Relaxed structures from a DFT study of Cr on Ta's site in Ta3N5 (Cmcm)

They can include metastable forms and reference structures, such as a clean host or a free molecule. Learned potentials proposed many of the starting structures, and made any amorphous part.

A periodic cell (CrN50Ta29, charge -2, atomic moments summing to 2.7 μB), relaxed in r2SCAN:
80
Lattice="0 -10.2616 0 0 0 10.2984 -9.6807 -5.1308 0" pbc="T T T"
Ta -7.746 -11.63 0.607
Ta -3.863 -11.636 0.614
Ta -9.677 -6.494 0.628
Ta -5.808 -6.504 0.616
Ta -1.922 -6.502 0.607
N -9.68 -12.226 0.742
N -5.805 -12.235 0.758
N -7.744 -7.096 0.762
N -3.874 -7.104 0.757
N -1.937 -1.966 0.763
N -7.752 -9.783 1.224
N -3.878 -9.783 1.223
N -0.003 -9.774 1.231
N -5.806 -4.651 1.225
N -1.932 -4.652 1.222
N -7.743 -12.688 2.575
Ta -7.775 -8.252 2.58
Ta -0.012 -8.259 2.615
Ta -3.885 -8.243 2.571
N -5.815 -7.57 2.568
N -1.941 -7.56 2.574
Ta -5.817 -3.11 2.579
Ta -1.928 -3.12 2.581
N -0.002 -2.459 2.556
N -3.868 -2.438 2.573
N -7.745 -9.788 3.932
N -3.87 -9.785 3.915
N -0.001 -9.743 3.922
N -5.807 -4.654 3.918
N -1.937 -4.658 3.93
N -5.798 -12.238 4.381
N -7.754 -7.085 4.381
N -3.884 -7.107 4.378
N -0.001 -7.086 4.403
N -1.926 -1.959 4.385
Ta -3.856 -11.634 4.531
Ta -5.82 -6.502 4.533
Ta -7.753 -11.671 4.553
Ta -1.927 -6.537 4.556
Ta -9.676 -6.404 4.598
Cr -0.002 -8.819 5.741
Ta -7.751 -8.903 5.755
Ta -3.855 -8.891 5.762
Ta -5.827 -3.757 5.771
Ta -1.926 -3.771 5.754
N -7.726 -13.42 5.899
N -9.676 -8.318 5.917
N -5.812 -8.29 5.908
N -1.954 -8.288 5.904
N -3.86 -3.161 5.907
N -7.726 -10.748 6.386
N -3.869 -10.75 6.371
N -9.675 -5.592 6.387
N -5.805 -5.617 6.371
N -1.948 -5.616 6.386
N -5.794 -12.979 7.723
N -9.676 -12.942 7.743
Ta -7.755 -12.318 7.685
Ta -3.854 -12.288 7.713
N -3.883 -7.851 7.728
N -7.742 -7.827 7.731
Ta -5.805 -7.157 7.715
Ta -1.904 -7.19 7.685
Ta -9.671 -7.086 7.677
N -1.929 -2.687 7.724
N -7.742 -10.75 9.069
N -3.875 -10.748 9.07
N -9.676 -5.609 9.092
N -5.801 -5.617 9.069
N -1.934 -5.619 9.068
N -7.734 -13.432 9.537
N -5.814 -8.293 9.543
N -1.942 -8.302 9.535
N -3.865 -3.164 9.538
N 0 -3.161 9.544
Ta -7.766 -8.896 9.662
Ta -3.88 -8.892 9.671
Ta -0.002 -8.884 9.667
Ta -5.808 -3.764 9.677
Ta -1.923 -3.769 9.664

A periodic cell (CrN50Ta29, atomic moments summing to 1 μB), relaxed in r2SCAN:
80
Lattice="0 -10.2616 0 0 0 10.2984 -9.6807 -5.1308 0" pbc="T T T"
Ta -7.739 -11.638 0.613
Ta -3.866 -11.636 0.605
Ta -5.81 -6.505 0.61
Ta -1.938 -6.505 0.611
Ta 0 -1.359 0.627
N -5.805 -12.238 0.754
N -7.753 -7.108 0.76
N -3.879 -7.106 0.753
N -0.002 -7.104 0.759
N -1.932 -1.974 0.76
N -7.733 -9.778 1.226
N -3.856 -9.786 1.217
N 0 -9.782 1.244
N -5.826 -4.655 1.218
N -1.945 -4.648 1.225
N -7.745 -12.685 2.563
Ta -3.877 -8.252 2.576
Ta -7.736 -8.244 2.583
Ta -0.016 -8.229 2.614
N -5.811 -7.58 2.572
N -1.947 -7.559 2.566
Ta -5.833 -3.12 2.58
Ta -1.97 -3.115 2.585
N -3.882 -2.447 2.574
N -0.006 -2.37 2.606
N -7.757 -9.766 3.932
N -3.877 -9.788 3.916
N -5.811 -4.66 3.916
N -1.934 -4.635 3.93
N -0.003 -9.712 4.012
N -0.001 -7.044 4.337
N -5.822 -12.25 4.396
N -7.742 -7.072 4.386
N -3.861 -7.114 4.393
Ta -9.677 -6.47 4.442
N -1.942 -1.946 4.391
Ta -7.777 -11.647 4.54
Ta -3.886 -11.634 4.534
Ta -5.79 -6.504 4.54
Ta -1.903 -6.512 4.539
Cr -0.006 -9.026 5.85
Ta -7.744 -8.88 5.761
Ta -3.824 -8.896 5.762
Ta -5.859 -3.766 5.762
Ta -1.934 -3.744 5.764
N -7.811 -13.456 5.883
N -5.801 -8.311 5.908
N -1.86 -8.328 5.879
N -9.675 -8.17 5.91
N -3.873 -3.177 5.907
N -3.863 -10.75 6.371
N -7.77 -10.739 6.376
N -5.808 -5.622 6.371
N -1.895 -5.609 6.374
N -0.002 -0.322 6.438
N -9.671 -13.016 7.702
N -5.823 -12.972 7.698
Ta -7.763 -12.306 7.682
Ta -3.87 -12.294 7.709
N -7.734 -7.811 7.728
N -3.842 -7.837 7.698
Ta -5.781 -7.164 7.715
Ta -1.886 -7.175 7.679
N -1.933 -2.683 7.723
Ta -9.663 -7.166 7.793
N -7.756 -10.751 9.065
N -3.869 -10.753 9.066
N -9.675 -5.61 9.072
N -5.808 -5.624 9.067
N -1.926 -5.621 9.064
N -7.746 -13.417 9.533
N -9.677 -8.302 9.518
N -5.795 -8.309 9.526
N -1.926 -8.288 9.53
N -3.878 -3.177 9.524
Ta -7.728 -8.914 9.677
Ta -3.858 -8.899 9.675
Ta 0.001 -8.872 9.702
Ta -5.82 -3.768 9.675
Ta -1.952 -3.783 9.676

A periodic cell (CrN50Ta29, atomic moments summing to 1 μB), relaxed in r2SCAN:
80
Lattice="0 -10.2616 0 0 0 10.2984 -9.6807 -5.1308 0" pbc="T T T"
Ta -7.726 -11.631 0.609
Ta -3.865 -11.635 0.608
Ta -9.678 -6.484 0.632
Ta -5.807 -6.506 0.607
Ta -1.948 -6.501 0.609
N -5.8 -12.237 0.76
N -7.749 -7.104 0.765
N -3.881 -7.109 0.757
N -0.002 -7.085 0.752
N -1.931 -1.97 0.765
N -7.736 -9.775 1.225
N -3.868 -9.786 1.222
N -5.814 -4.657 1.219
N -1.941 -4.645 1.22
N -9.674 -14.907 1.266
Ta -0.015 -8.204 2.548
N -7.744 -12.696 2.561
Ta -3.881 -8.258 2.578
Ta -7.753 -8.248 2.576
N -5.808 -7.579 2.58
N -1.95 -7.556 2.565
Ta -5.827 -3.126 2.575
Ta -1.956 -3.12 2.581
N -3.881 -2.449 2.582
N -0.005 -2.409 2.597
N -7.76 -9.786 3.932
N -3.859 -9.798 3.922
N -5.82 -4.668 3.919
N -1.924 -4.652 3.93
N -0.067 -9.731 3.999
N -0.001 -7.091 4.347
N -5.834 -12.262 4.408
N -7.742 -7.099 4.393
N -3.854 -7.128 4.407
N -1.943 -1.966 4.395
Ta -7.781 -11.648 4.543
Ta -3.892 -11.647 4.532
Ta -9.679 -6.523 4.537
Ta -5.791 -6.517 4.53
Ta -1.904 -6.52 4.54
Cr -9.679 -14.137 5.654
Ta -7.732 -8.896 5.767
Ta -3.812 -8.905 5.774
Ta -5.864 -3.776 5.769
Ta -1.946 -3.768 5.769
N -7.857 -13.487 5.913
N -5.788 -8.328 5.907
N -1.815 -8.345 5.896
N -9.678 -8.236 5.908
N -3.884 -3.198 5.908
N -7.76 -10.754 6.375
N -3.864 -10.762 6.37
N -5.82 -5.633 6.369
N -1.918 -5.624 6.375
N -9.624 -5.515 6.359
N -5.822 -12.989 7.695
Ta -7.766 -12.3 7.712
Ta -3.867 -12.3 7.712
N -3.84 -7.859 7.695
N -7.737 -7.811 7.715
Ta -5.777 -7.171 7.709
Ta -1.87 -7.169 7.711
Ta -9.657 -7.112 7.736
N -1.925 -2.674 7.714
N -9.669 -12.915 7.824
N -3.877 -10.757 9.066
N -7.744 -10.745 9.069
N -9.672 -5.596 9.085
N -5.791 -5.626 9.065
N -1.93 -5.614 9.069
N -9.675 -8.274 9.518
N -5.804 -8.301 9.524
N -3.867 -3.17 9.527
N -7.728 -13.423 9.556
N -1.942 -8.298 9.551
Ta -7.746 -8.897 9.677
Ta -3.87 -8.903 9.673
Ta 0 -8.868 9.672
Ta -5.808 -3.774 9.672
Ta -1.933 -3.765 9.672

A periodic cell (CrN100Ta59, charge +1), relaxed in r2SCAN:
160
Lattice="5.8084 -5.1308 10.2984 5.8084 -5.1308 -10.2984 13.553 5.1308 0" pbc="T T T"
Ta 15.492 -1.367 -9.682
N 13.559 -1.964 -9.53
N 5.811 -4.63 -9.04
Ta 9.677 -3.112 -7.723
Ta 13.539 -3.112 -7.72
N 11.611 -2.42 -7.717
N 15.486 -2.435 -7.716
N 9.669 -4.649 -6.377
N 13.548 -4.642 -6.369
N 15.496 0.483 -6.376
N 5.811 -4.562 -6.264
N 9.654 -1.991 -5.888
N 13.538 -1.964 -5.9
N 17.417 -1.93 -5.906
N 21.304 -1.933 -5.905
Ta 9.696 -6.49 -5.764
Ta 7.707 -1.37 -5.768
Ta 11.59 -1.371 -5.76
Ta 15.467 -1.36 -5.763
Ta 19.359 -1.405 -5.85
Cr 5.816 -3.935 -4.625
Ta 9.623 -3.763 -4.524
Ta 13.535 -3.755 -4.524
Ta 17.423 -3.732 -4.517
Ta 15.554 1.368 -4.523
N 4.013 -3.222 -4.412
N 7.605 -3.225 -4.409
N 11.591 -3.174 -4.387
N 15.492 -3.161 -4.382
N 19.362 -3.001 -4.394
N 13.58 1.957 -4.386
N 9.669 -5.613 -3.921
N 13.552 -5.607 -3.919
N 7.732 -0.494 -3.93
N 11.604 -0.482 -3.92
N 15.504 -0.481 -3.92
N 19.364 -0.275 -3.876
N 11.621 -7.828 -2.565
Ta 9.687 -7.142 -2.564
Ta 13.565 -7.142 -2.572
N 9.645 -2.714 -2.604
N 13.541 -2.687 -2.579
N 17.424 -2.674 -2.564
N 21.295 -2.676 -2.563
Ta 3.932 -2.027 -2.589
Ta 7.694 -2.022 -2.586
Ta 11.594 -2.022 -2.586
Ta 15.481 -2.01 -2.568
N 11.633 2.441 -2.575
N 15.527 2.411 -2.601
Ta 13.583 3.1 -2.587
N 5.811 -2.67 -2.491
Ta 19.361 -2.019 -2.473
N 9.674 -5.605 -1.223
N 13.56 -5.6 -1.227
N 17.424 -5.602 -1.221
N 21.313 -5.607 -1.221
N 3.885 -0.483 -1.226
N 7.74 -0.481 -1.225
N 11.612 -0.474 -1.225
N 15.486 -0.477 -1.216
N 19.358 -0.47 -1.222
N 9.686 -8.29 -0.753
N 13.561 -8.283 -0.757
N 15.481 -3.155 -0.757
N 19.359 -3.159 -0.771
N 11.605 -3.145 -0.767
N 9.691 1.979 -0.76
N 13.567 1.99 -0.763
N 3.868 -3.153 -0.742
N 7.749 -3.15 -0.742
Ta 11.63 -8.882 -0.62
Ta 17.403 -3.76 -0.602
Ta 21.318 -3.762 -0.606
Ta 5.809 -3.726 -0.619
Ta 9.671 -3.749 -0.617
Ta 13.541 -3.748 -0.617
Ta 7.752 1.366 -0.621
Ta 11.628 1.375 -0.623
Ta 15.499 1.376 -0.616
Ta 9.659 -6.479 0.618
Ta 13.58 -6.481 0.612
Ta 17.433 -6.494 0.621
Ta 3.874 -1.361 0.612
Ta 7.75 -1.364 0.62
Ta 11.616 -1.357 0.618
Ta 15.485 -1.358 0.627
Ta 13.558 3.788 0.607
Ta 19.356 -1.352 0.655
N 11.619 -7.07 0.751
N 15.501 -7.093 0.755
N 5.81 -1.973 0.771
N 9.684 -1.962 0.77
N 13.552 -1.962 0.764
N 17.423 -1.964 0.767
N 21.288 -1.964 0.757
N 11.629 3.172 0.774
N 15.486 3.172 0.779
N 5.81 -4.645 1.24
N 9.673 -4.636 1.228
N 13.555 -4.634 1.227
N 17.425 -4.638 1.232
N 21.298 -4.644 1.227
N 3.877 0.489 1.223
N 7.743 0.49 1.227
N 11.626 0.497 1.231
N 15.491 0.495 1.235
Ta 11.617 -8.154 2.517
N 9.666 -7.555 2.553
N 13.569 -7.552 2.552
Ta 5.821 -3.116 2.585
Ta 9.685 -3.105 2.588
Ta 13.552 -3.105 2.585
Ta 17.419 -3.105 2.59
Ta 21.299 -3.11 2.583
N 3.878 -2.439 2.584
N 7.751 -2.424 2.584
N 11.622 -2.412 2.586
N 15.491 -2.412 2.587
N 19.365 -2.415 2.581
Ta 11.591 2.022 2.574
Ta 15.518 2.024 2.577
N 13.555 2.756 2.622
N 5.83 -4.651 3.939
N 9.681 -4.641 3.931
N 13.565 -4.639 3.929
N 17.412 -4.644 3.93
N 11.634 0.509 3.94
N 15.476 0.507 3.942
N 11.618 -7.036 4.288
N 5.814 -1.971 4.401
N 9.689 -1.96 4.403
N 13.559 -1.962 4.4
N 17.436 -1.959 4.403
N 21.324 -1.99 4.41
Ta 9.721 -6.505 4.533
Ta 7.75 -1.362 4.538
Ta 11.626 -1.352 4.541
Ta 15.493 -1.354 4.543
Ta 19.383 -1.377 4.547
Ta 5.818 -3.763 5.775
Ta 9.691 -3.761 5.77
Ta 13.562 -3.758 5.77
Ta 17.441 -3.757 5.773
Ta 15.491 1.397 5.781
N 3.868 -3.166 5.92
N 7.752 -3.16 5.92
N 11.626 -3.144 5.915
N 15.498 -3.144 5.914
N 9.705 -5.626 6.37
N 11.657 -0.452 6.385
N 15.462 -0.455 6.387
N 19.38 -0.486 6.389
N 9.69 -2.692 7.726
N 13.563 -2.695 7.726
Ta 11.63 -2.008 7.728
Ta 15.5 -2.012 7.726
N 19.382 -0.472 9.084
N 11.627 -3.149 9.537
Ta 9.692 -3.763 9.674

A periodic cell (CrN100Ta59, charge -1, atomic moments summing to 1.8 μB), relaxed in r2SCAN:
160
Lattice="5.8084 -5.1308 10.2984 5.8084 -5.1308 -10.2984 13.553 5.1308 0" pbc="T T T"
Ta 15.488 -1.361 -9.679
N 13.553 -1.963 -9.532
N 5.805 -4.646 -9.054
Ta 9.676 -3.107 -7.721
Ta 13.551 -3.105 -7.719
N 11.616 -2.424 -7.719
N 15.489 -2.424 -7.72
N 9.663 -4.646 -6.374
N 13.549 -4.645 -6.371
N 15.508 0.485 -6.373
N 5.806 -4.599 -6.331
N 9.673 -1.977 -5.899
N 13.549 -1.968 -5.902
N 17.425 -1.962 -5.906
N 21.294 -1.961 -5.905
Ta 9.677 -6.494 -5.765
Ta 11.609 -1.374 -5.759
Ta 15.491 -1.364 -5.763
Ta 7.725 -1.39 -5.746
Ta 19.36 -1.328 -5.718
Cr 5.807 -3.767 -4.632
Ta 9.628 -3.756 -4.523
Ta 13.541 -3.758 -4.526
Ta 17.426 -3.752 -4.526
Ta 15.544 1.375 -4.522
N 3.942 -3.175 -4.387
N 7.681 -3.171 -4.389
N 11.601 -3.167 -4.387
N 15.486 -3.163 -4.384
N 19.361 -3.146 -4.391
N 13.571 1.961 -4.384
N 9.668 -5.612 -3.923
N 13.55 -5.612 -3.92
N 7.745 -0.481 -3.913
N 11.617 -0.485 -3.917
N 15.503 -0.481 -3.922
N 19.362 -0.432 -3.937
N 11.619 -7.832 -2.568
Ta 9.682 -7.144 -2.572
Ta 13.558 -7.149 -2.569
N 9.672 -2.716 -2.578
N 13.548 -2.701 -2.572
N 17.427 -2.678 -2.577
N 21.295 -2.679 -2.576
Ta 3.918 -2.04 -2.587
Ta 7.711 -2.04 -2.59
Ta 11.608 -2.028 -2.576
Ta 15.492 -2.014 -2.573
Ta 19.364 -1.947 -2.606
N 11.623 2.431 -2.572
N 15.501 2.416 -2.579
Ta 13.572 3.103 -2.572
N 5.811 -2.676 -2.512
N 9.686 -5.61 -1.224
N 13.559 -5.609 -1.225
N 17.434 -5.606 -1.223
N 21.295 -5.608 -1.224
N 3.883 -0.483 -1.217
N 7.744 -0.483 -1.216
N 11.614 -0.483 -1.222
N 15.488 -0.481 -1.22
N 19.363 -0.465 -1.209
N 9.677 -8.291 -0.76
N 13.554 -8.291 -0.756
N 11.619 -3.157 -0.757
N 15.493 -3.158 -0.76
N 19.361 -3.143 -0.767
N 9.684 1.973 -0.758
N 13.555 1.974 -0.757
N 3.866 -3.157 -0.741
N 7.756 -3.155 -0.74
Ta 11.615 -8.892 -0.609
Ta 9.681 -3.758 -0.613
Ta 13.556 -3.758 -0.615
Ta 21.285 -3.751 -0.623
Ta 5.811 -3.741 -0.628
Ta 17.437 -3.749 -0.621
Ta 7.746 1.363 -0.616
Ta 11.619 1.369 -0.615
Ta 15.492 1.372 -0.613
Ta 9.683 -6.496 0.62
Ta 13.556 -6.497 0.62
Ta 17.427 -6.492 0.619
Ta 3.875 -1.364 0.62
Ta 7.75 -1.364 0.622
Ta 11.62 -1.365 0.623
Ta 15.489 -1.364 0.623
Ta 19.363 -1.357 0.624
Ta 13.553 3.766 0.629
N 11.619 -7.094 0.755
N 15.493 -7.093 0.761
N 5.812 -1.958 0.774
N 9.687 -1.968 0.773
N 13.555 -1.971 0.768
N 17.426 -1.964 0.768
N 21.297 -1.964 0.761
N 11.615 3.166 0.763
N 15.489 3.165 0.768
N 5.808 -4.644 1.242
N 9.681 -4.647 1.233
N 13.555 -4.645 1.23
N 17.432 -4.64 1.227
N 21.288 -4.641 1.225
N 3.87 0.489 1.231
N 7.749 0.49 1.233
N 11.622 0.486 1.229
N 15.484 0.485 1.231
Ta 11.614 -8.224 2.587
N 9.679 -7.554 2.57
N 13.557 -7.551 2.57
Ta 5.806 -3.113 2.578
Ta 9.681 -3.116 2.588
Ta 13.553 -3.116 2.588
Ta 17.427 -3.11 2.581
Ta 21.298 -3.109 2.579
N 3.872 -2.431 2.581
N 7.749 -2.433 2.584
N 11.622 -2.429 2.583
N 15.493 -2.429 2.582
N 19.366 -2.428 2.585
Ta 11.62 2.029 2.581
Ta 15.479 2.028 2.582
N 13.552 2.706 2.571
N 5.815 -4.652 3.935
N 9.688 -4.651 3.937
N 13.548 -4.65 3.936
N 17.424 -4.649 3.929
N 11.62 0.491 3.928
N 15.486 0.488 3.93
N 11.618 -7.097 4.376
N 5.809 -1.969 4.397
N 9.684 -1.962 4.396
N 13.557 -1.962 4.395
N 17.431 -1.968 4.398
N 21.309 -1.977 4.401
Ta 7.744 -1.367 4.536
Ta 11.62 -1.361 4.538
Ta 15.493 -1.364 4.538
Ta 19.373 -1.375 4.543
Ta 9.703 -6.52 4.553
Ta 5.81 -3.764 5.773
Ta 9.685 -3.765 5.771
Ta 13.559 -3.765 5.77
Ta 17.441 -3.762 5.772
Ta 15.487 1.377 5.773
N 3.873 -3.164 5.915
N 7.747 -3.162 5.916
N 11.621 -3.158 5.916
N 15.497 -3.16 5.915
N 9.69 -5.614 6.385
N 11.624 -0.476 6.38
N 15.49 -0.478 6.38
N 19.37 -0.486 6.385
N 9.684 -2.695 7.73
N 13.557 -2.696 7.729
Ta 11.624 -2.015 7.729
Ta 15.497 -2.018 7.728
N 19.369 -0.481 9.081
N 11.62 -3.156 9.541
Ta 9.684 -3.768 9.681

A periodic cell (CrN100Ta59, charge -2, atomic moments summing to 2.7 μB), relaxed in r2SCAN:
160
Lattice="5.8084 -5.1308 10.2984 5.8084 -5.1308 -10.2984 13.553 5.1308 0" pbc="T T T"
Ta 15.485 -1.361 -9.682
N 13.553 -1.967 -9.541
N 5.805 -4.644 -9.073
Ta 9.679 -3.108 -7.728
Ta 13.555 -3.108 -7.729
N 11.621 -2.426 -7.73
N 15.491 -2.424 -7.725
N 5.807 -4.61 -6.382
N 9.681 -4.645 -6.383
N 13.551 -4.649 -6.378
N 15.49 0.485 -6.38
N 9.691 -1.972 -5.918
N 13.558 -1.972 -5.914
N 17.434 -1.954 -5.907
N 21.287 -1.953 -5.908
Ta 9.671 -6.49 -5.768
Ta 11.62 -1.374 -5.764
Ta 15.498 -1.36 -5.766
Ta 7.735 -1.405 -5.741
Ta 19.361 -1.268 -5.7
Cr 5.809 -3.682 -4.554
Ta 9.663 -3.757 -4.531
Ta 13.553 -3.759 -4.534
Ta 17.435 -3.75 -4.53
Ta 15.51 1.376 -4.53
N 3.854 -3.153 -4.394
N 7.766 -3.152 -4.396
N 11.623 -3.15 -4.391
N 15.49 -3.16 -4.389
N 19.361 -3.175 -4.383
N 13.548 1.98 -4.388
N 9.677 -5.613 -3.926
N 13.551 -5.613 -3.926
N 7.755 -0.486 -3.906
N 11.62 -0.48 -3.921
N 15.493 -0.482 -3.925
N 19.364 -0.457 -3.909
N 11.618 -7.829 -2.575
Ta 13.557 -7.151 -2.574
Ta 9.681 -7.142 -2.577
N 5.812 -2.691 -2.559
N 9.695 -2.715 -2.57
N 13.558 -2.708 -2.573
N 17.426 -2.687 -2.576
N 21.298 -2.686 -2.576
Ta 3.898 -2.059 -2.611
Ta 7.73 -2.058 -2.611
Ta 11.62 -2.026 -2.577
Ta 15.496 -2.012 -2.577
Ta 19.364 -1.948 -2.629
N 11.613 2.428 -2.572
N 15.479 2.419 -2.568
Ta 13.558 3.109 -2.572
N 9.686 -5.61 -1.225
N 13.56 -5.613 -1.228
N 17.432 -5.609 -1.23
N 21.294 -5.608 -1.228
N 3.876 -0.49 -1.228
N 7.747 -0.49 -1.227
N 11.617 -0.485 -1.225
N 15.484 -0.479 -1.224
N 19.362 -0.475 -1.208
N 9.677 -8.289 -0.762
N 13.554 -8.294 -0.762
N 3.87 -3.164 -0.762
N 7.751 -3.164 -0.761
N 11.624 -3.159 -0.755
N 15.493 -3.156 -0.76
N 19.36 -3.15 -0.756
N 9.678 1.971 -0.761
N 13.547 1.97 -0.756
Ta 11.613 -8.891 -0.61
Ta 5.81 -3.754 -0.638
Ta 9.684 -3.759 -0.62
Ta 13.561 -3.762 -0.618
Ta 17.44 -3.75 -0.627
Ta 21.282 -3.748 -0.627
Ta 7.745 1.356 -0.628
Ta 11.614 1.366 -0.614
Ta 15.488 1.375 -0.617
Ta 9.69 -6.505 0.622
Ta 13.547 -6.507 0.622
Ta 17.425 -6.496 0.613
Ta 3.872 -1.368 0.606
Ta 7.749 -1.37 0.606
Ta 11.619 -1.366 0.622
Ta 15.486 -1.361 0.621
Ta 19.361 -1.356 0.62
Ta 13.55 3.766 0.629
N 11.617 -7.095 0.749
N 15.491 -7.099 0.757
N 5.81 -1.965 0.759
N 9.685 -1.971 0.765
N 13.553 -1.971 0.766
N 17.422 -1.964 0.764
N 21.296 -1.965 0.761
N 11.611 3.164 0.76
N 15.489 3.164 0.759
N 9.683 -4.652 1.225
N 13.555 -4.653 1.225
N 5.806 -4.64 1.234
N 17.425 -4.645 1.223
N 21.291 -4.642 1.223
N 3.871 0.484 1.222
N 7.748 0.483 1.223
N 11.616 0.486 1.23
N 15.481 0.488 1.229
Ta 11.613 -8.255 2.623
N 9.679 -7.553 2.579
N 13.555 -7.552 2.577
Ta 5.8 -3.11 2.571
Ta 9.675 -3.126 2.581
Ta 13.549 -3.127 2.583
Ta 17.42 -3.113 2.573
Ta 21.294 -3.107 2.574
N 3.868 -2.427 2.577
N 7.745 -2.435 2.576
N 11.616 -2.439 2.577
N 15.484 -2.434 2.576
N 19.356 -2.431 2.577
Ta 11.629 2.033 2.585
Ta 15.469 2.034 2.584
N 13.55 2.7 2.561
N 9.678 -4.657 3.931
N 13.553 -4.657 3.932
N 5.804 -4.647 3.927
N 17.428 -4.648 3.925
N 11.617 0.487 3.925
N 15.486 0.489 3.925
N 11.617 -7.087 4.407
N 5.805 -1.967 4.39
N 9.68 -1.967 4.388
N 13.552 -1.965 4.388
N 17.42 -1.966 4.386
N 21.289 -1.971 4.384
Ta 7.74 -1.37 4.529
Ta 11.615 -1.365 4.532
Ta 15.486 -1.362 4.533
Ta 19.36 -1.37 4.537
Ta 9.69 -6.534 4.56
Ta 5.809 -3.759 5.767
Ta 9.683 -3.78 5.759
Ta 13.555 -3.779 5.759
Ta 17.429 -3.759 5.767
Ta 15.48 1.382 5.769
N 3.873 -3.16 5.909
N 7.749 -3.163 5.91
N 11.618 -3.167 5.91
N 15.487 -3.161 5.91
N 9.68 -5.618 6.393
N 11.615 -0.48 6.37
N 15.492 -0.478 6.372
N 19.365 -0.479 6.379
N 9.683 -2.696 7.722
N 13.554 -2.697 7.723
Ta 11.622 -2.017 7.721
Ta 15.491 -2.016 7.723
N 19.36 -0.482 9.074
N 11.618 -3.162 9.534
Ta 9.682 -3.775 9.671

A periodic cell (CrN100Ta59, atomic moments summing to 1 μB), relaxed in r2SCAN:
160
Lattice="5.8084 -5.1308 10.2984 5.8084 -5.1308 -10.2984 13.553 5.1308 0" pbc="T T T"
Ta 15.492 -1.371 -9.683
N 13.558 -1.964 -9.536
N 5.815 -4.643 -9.049
Ta 9.678 -3.11 -7.724
Ta 13.545 -3.11 -7.725
N 11.616 -2.42 -7.724
N 15.491 -2.435 -7.722
N 9.684 -4.648 -6.382
N 13.546 -4.643 -6.374
N 15.485 0.483 -6.379
N 5.81 -4.57 -6.286
N 9.675 -1.982 -5.903
N 13.547 -1.968 -5.909
N 17.421 -1.931 -5.905
N 21.303 -1.932 -5.903
Ta 19.361 -1.324 -5.864
Ta 9.688 -6.485 -5.761
Ta 7.716 -1.386 -5.762
Ta 11.603 -1.371 -5.761
Ta 15.478 -1.357 -5.76
Ta 9.634 -3.755 -4.533
Ta 13.543 -3.752 -4.529
Ta 17.436 -3.725 -4.525
Ta 15.541 1.375 -4.531
Cr 5.811 -3.884 -4.426
N 3.942 -3.188 -4.419
N 7.68 -3.185 -4.417
N 11.606 -3.159 -4.389
N 15.497 -3.158 -4.383
N 19.363 -3.019 -4.383
N 13.566 1.972 -4.389
N 9.677 -5.609 -3.922
N 13.554 -5.606 -3.922
N 7.744 -0.486 -3.921
N 11.611 -0.477 -3.92
N 15.496 -0.478 -3.921
N 19.363 -0.304 -3.852
N 11.622 -7.826 -2.57
Ta 9.693 -7.141 -2.565
Ta 13.563 -7.142 -2.571
N 5.812 -2.761 -2.604
N 9.663 -2.707 -2.594
N 13.547 -2.691 -2.577
N 17.422 -2.681 -2.561
N 21.303 -2.682 -2.56
Ta 3.909 -2.045 -2.617
Ta 7.719 -2.044 -2.615
Ta 11.606 -2.02 -2.585
Ta 15.483 -2.011 -2.569
N 11.625 2.443 -2.576
N 15.512 2.423 -2.594
Ta 13.57 3.109 -2.585
Ta 19.364 -2.036 -2.485
N 9.685 -5.61 -1.22
N 13.553 -5.607 -1.224
N 17.416 -5.604 -1.223
N 21.318 -5.607 -1.223
N 3.899 -0.488 -1.235
N 7.724 -0.487 -1.233
N 11.614 -0.476 -1.223
N 15.487 -0.477 -1.217
N 19.363 -0.482 -1.224
N 9.689 -8.29 -0.752
N 13.562 -8.287 -0.759
N 3.88 -3.157 -0.768
N 7.741 -3.155 -0.767
N 11.608 -3.152 -0.766
N 15.479 -3.158 -0.755
N 19.361 -3.168 -0.768
N 9.687 1.974 -0.764
N 13.564 1.98 -0.77
Ta 11.631 -8.881 -0.594
Ta 9.674 -3.756 -0.615
Ta 13.541 -3.76 -0.612
Ta 17.4 -3.764 -0.603
Ta 21.323 -3.763 -0.603
Ta 5.812 -3.746 -0.611
Ta 7.748 1.361 -0.63
Ta 11.626 1.374 -0.622
Ta 15.499 1.378 -0.618
Ta 9.686 -6.493 0.631
Ta 13.556 -6.497 0.626
Ta 17.425 -6.501 0.62
Ta 3.877 -1.362 0.6
Ta 7.748 -1.363 0.606
Ta 11.615 -1.359 0.621
Ta 15.482 -1.357 0.629
Ta 19.361 -1.367 0.649
Ta 13.559 3.784 0.601
N 11.62 -7.093 0.766
N 15.495 -7.098 0.757
N 5.81 -1.981 0.765
N 9.68 -1.964 0.762
N 13.55 -1.962 0.764
N 17.422 -1.965 0.764
N 21.296 -1.969 0.759
N 11.629 3.167 0.765
N 15.492 3.166 0.764
N 5.813 -4.65 1.23
N 9.678 -4.639 1.228
N 13.547 -4.641 1.228
N 17.421 -4.644 1.23
N 21.299 -4.648 1.228
N 3.877 0.484 1.219
N 7.745 0.487 1.222
N 11.627 0.497 1.232
N 15.489 0.498 1.234
Ta 11.618 -8.225 2.617
N 9.672 -7.557 2.567
N 13.565 -7.554 2.566
Ta 5.817 -3.112 2.589
Ta 9.68 -3.11 2.588
Ta 13.549 -3.112 2.587
Ta 17.416 -3.106 2.585
Ta 21.301 -3.108 2.584
N 3.877 -2.438 2.58
N 7.748 -2.426 2.58
N 11.618 -2.418 2.581
N 15.487 -2.417 2.582
N 19.36 -2.418 2.576
Ta 11.602 2.034 2.579
Ta 15.511 2.036 2.582
N 13.557 2.774 2.612
N 5.821 -4.647 3.93
N 9.669 -4.639 3.932
N 13.57 -4.64 3.932
N 17.419 -4.642 3.928
N 11.636 0.511 3.933
N 15.474 0.51 3.934
N 11.619 -7.014 4.324
N 5.813 -1.97 4.395
N 9.688 -1.953 4.397
N 13.556 -1.956 4.392
N 17.427 -1.956 4.393
N 21.306 -1.982 4.397
Ta 9.713 -6.515 4.536
Ta 7.75 -1.361 4.535
Ta 19.373 -1.373 4.543
Ta 11.624 -1.348 4.539
Ta 15.486 -1.349 4.541
Ta 5.814 -3.757 5.774
Ta 9.688 -3.764 5.763
Ta 13.562 -3.763 5.762
Ta 17.438 -3.755 5.769
Ta 15.482 1.405 5.774
N 3.867 -3.162 5.917
N 7.751 -3.16 5.915
N 11.624 -3.147 5.91
N 15.495 -3.143 5.91
N 9.699 -5.618 6.377
N 11.656 -0.454 6.379
N 15.458 -0.454 6.38
N 19.373 -0.479 6.382
N 9.688 -2.689 7.724
N 13.56 -2.69 7.725
Ta 11.627 -2.007 7.721
Ta 15.494 -2.009 7.721
N 19.375 -0.47 9.075
N 11.625 -3.151 9.534
Ta 9.692 -3.767 9.67
